Relaxed structures: Cu2ZnGeTe4

In Cu2ZnGeTe4, one Zn atom in 4 was replaced by Ga or Au. All runs used one cell of 32 atoms, in which the atoms and the lattice relaxed.

Ga substituting for Zn in Cu2ZnGeTe4 (I-42m), 1 in 4, relaxed in r2SCAN (VASP):
{"group": "I-4m2", "cell": {"a": 8.576, "c": 23.9}, "sites": [["Cu", "16j", 0.248, 0.2503, 0.8745], ["Ga", "2a", 0, 0, 0], ["Ge", "4e", 0, 0, 0.2512], ["Ge", "4f", 0, 0.5, 0.5013], ["Te", "8i", 0, 0.2483, 0.0669], ["Te", "8i", 0, 0.2486, 0.8153], ["Te", "8i", 0, 0.2495, 0.567], ["Te", "8i", 0, 0.2514, 0.3169], ["Zn", "2b", 0, 0, 0.5], ["Zn", "2c", 0, 0.5, 0.25], ["Zn", "2d", 0, 0.5, 0.75]]}

Ga substituting for Zn in Cu2ZnGeTe4 (I-42m), 1 in 4, relaxed in PBEsol (GPAW):
{"group": "I-4m2", "cell": {"a": 8.522, "c": 23.634}, "sites": [["Cu", "16j", 0.2485, 0.2506, 0.8744], ["Ga", "2a", 0, 0, 0], ["Ge", "4e", 0, 0, 0.251], ["Ge", "4f", 0, 0.5, 0.5016], ["Te", "8i", 0, 0.2477, 0.5674], ["Te", "8i", 0, 0.2495, 0.0677], ["Te", "8i", 0, 0.2501, 0.816], ["Te", "8i", 0, 0.2525, 0.3173], ["Zn", "2b", 0, 0, 0.5], ["Zn", "2c", 0, 0.5, 0.25], ["Zn", "2d", 0, 0.5, 0.75]]}

Au substituting for Zn in Cu2ZnGeTe4 (I-42m), 1 in 4, relaxed in r2SCAN (VASP):
{"group": "I-4m2", "cell": {"a": 8.522, "c": 24.003}, "sites": [["Au", "2a", 0, 0, 0], ["Cu", "16j", 0.2486, 0.2489, 0.375], ["Ge", "4e", 0, 0, 0.2489], ["Ge", "4f", 0, 0.5, 0.0024], ["Te", "8i", 0, 0.2471, 0.3157], ["Te", "8i", 0, 0.2499, 0.8169], ["Te", "8i", 0, 0.2529, 0.5652], ["Te", "8i", 0, 0.2531, 0.0679], ["Zn", "2b", 0, 0, 0.5], ["Zn", "2c", 0, 0.5, 0.25], ["Zn", "2d", 0, 0.5, 0.75]]}

Au substituting for Zn in Cu2ZnGeTe4 (I-42m), 1 in 4, relaxed in PBEsol (GPAW):
{"group": "I-4m2", "cell": {"a": 8.459, "c": 23.818}, "sites": [["Au", "2a", 0, 0, 0], ["Cu", "16j", 0.2486, 0.2487, 0.6252], ["Ge", "4e", 0, 0, 0.2488], ["Ge", "4f", 0, 0.5, 0.0021], ["Te", "8i", 0, 0.2492, 0.3162], ["Te", "8i", 0, 0.251, 0.5657], ["Te", "8i", 0, 0.2516, 0.0685], ["Te", "8i", 0, 0.252, 0.8174], ["Zn", "2b", 0, 0, 0.5], ["Zn", "2c", 0, 0.5, 0.25], ["Zn", "2d", 0, 0.5, 0.75]]}
